Relaxed structures: Ru3Co2NiCu2

In Ru3Co2NiCu2, one Ru atom in 12 (next to 4 Co, 4 Cu and 4 Ru) was replaced by Mn or Pt. All runs used one cell of 32 atoms, in which the atoms and the lattice relaxed.

Ru3Co2NiCu2 (C222), spin-polarized, relaxed in PBEsol:
{"group": "C222", "cell": {"a": 5.081, "b": 7.287, "c": 5.082}, "sites": [["Co", "2b", 0, 0.5, 0], ["Co", "2d", 0, 0, 0.5], ["Cu", "4k", 0.25, 0.25, 0.7645], ["Ni", "2a", 0, 0, 0], ["Ru", "2c", 0, 0.5, 0.5], ["Ru", "4k", 0.25, 0.25, 0.2591]]}

Pt substituting for Ru (next to 4 Co, 4 Cu and 4 Ru) in Ru3Co2NiCu2 (C222), 1 in 12, spin-polarized, relaxed in PBEsol (doubtful):
{"group": "F222", "cell": {"a": 10.179, "b": 10.189, "c": 14.584}, "sites": [["Co", "4a", 0, 0, 0], ["Co", "4b", 0, 0, 0.5], ["Co", "8h", 0.25, 0.25, 0.5], ["Co", "8i", 0.25, 0.0023, 0.75], ["Co", "8j", 0.0014, 0.25, 0.75], ["Cu", "16k", 0.1263, 0.1188, 0.3755], ["Cu", "16k", 0.1268, 0.1194, 0.8753], ["Ni", "8e", 0.2494, 0, 0.5], ["Ni", "8g", 0, 0, 0.2502], ["Pt", "4c", 0.25, 0.25, 0.25], ["Ru", "4d", 0.25, 0.25, 0.75], ["Ru", "8f", 0, 0.2499, 0.5], ["Ru", "16k", 0.1212, 0.126, 0.1231], ["Ru", "16k", 0.1242, 0.1287, 0.6249]]}
